Ru2CoPt4Cu (P4/mmm)

The starting structure is that of FePt2Ni (P4/mmm), with Fe replaced by Ru and Ni replaced by equal parts of Co and Cu in one ordered arrangement.

The geometry is from PBEsol (VASP, 500 eV cutoff) under symmetry constraints. Single-point runs followed with the hybrid HSE06 (our DFT code).

Computing times, on virtual CPUs of a shared AMD EPYC server
Method | k-points | One run
PBEsol (VASP) | 10×10×5 | not given
r2SCAN-L (VASP) | 10×10×5 | not given
r2SCAN (our DFT code) | 10×10×5 | 99 s on 1 CPU
HSE06 (our DFT code) | 8×8×4 | 64 s on 8 CPUs
PBEsol+DMFT (w2dynamics) | 12×12×6 | not given
One run is the wall time to compute the 8-atom cell from scratch, at fixed geometry with those k-points, plus any analysis of its bands, orbitals and charges, which differs between methods. DMFT's k-points and times are for primitive cells, which can have fewer atoms, and one run covers its bands and all the iterations of its loop.

The anisotropy is the energy with the spins across an axis, as a mean over such directions, less that with them along it. Here that axis is the crystal's main axis of symmetry. It is the spin-orbit part alone, with no dipolar or shape energy, for a perfectly ordered crystal at 0 K, from the magnetic force theorem on a finer k-mesh than the one listed (in the first method, 17×17×9). In tests on 17 metals, PBEsol gave the measured sign for 16, but came within a factor of two for only 10. HSE06 tends to make a metal's bands too wide and its moments too large, so a GGA is often nearer to measurement. Bulk Ru2CoPt4Cu was computed with parallel spins. At its relaxed geometry under PBEsol, one antiparallel start ends within 15 meV per magnetic atom, so the true order is left open.

Property | Method and value
Formation energy (eV/atom) | PBEsol gives 0.078
Spin moment per atom (μB) | PBEsol gives 0.47, HSE06 gives 1.02
Volume per atom (Å³) | PBEsol gives 13.70
Magnetocrystalline anisotropy (positive for an easy axis), in meV/atom | PBEsol gives −0.228

It has no band gap in PBEsol, and the states at the Fermi level are mainly Ru d and Pt d. It has none in HSE06 either. In our DFT code, PBEsol gives a magnetocrystalline anisotropy (positive for an easy axis) of −0.260 meV/atom. rVV10 in our DFT code disagrees on the volume per atom, giving 14.70 Å³. Dynamical mean-field theory (PBEsol+DMFT in w2dynamics; U = 7.3 eV and J = 0.88 eV on Co d; U = 9.4 eV and J = 0.98 eV on Cu d; U = 4.7 eV and J = 0.62 eV on Ru d) describes the paramagnet at 600 K. Such results depend on U and J. The paramagnet is a metal whose quasiparticles are damped, so its mass enhancement is rough. It has a mass enhancement of 2.0 and unscreened d moments of up to 1.3 μB.

At 0 K, PBEsol in our DFT code finds no imaginary vibration at the zone centre. In PBEsol it is unstable against its elements.

The crystal is tetragonal (P4/mmm). Its primitive cell in JSON:
{"lattice_angstrom": [[-3.7884, 0.0, 0.0], [0.0, -3.7884, 0.0], [0.0, 0.0, 7.6378]], "species": ["Co", "Cu", "Ru", "Ru", "Pt", "Pt", "Pt", "Pt"], "fractional": [[0.5, 0.5, 0.0], [0.5, 0.5, 0.5], [0.0, 0.0, 0.0], [0.0, 0.0, 0.5], [0.5, 0.0, 0.2472], [0.0, 0.5, 0.2472], [0.5, 0.0, 0.7528], [0.0, 0.5, 0.7528]]}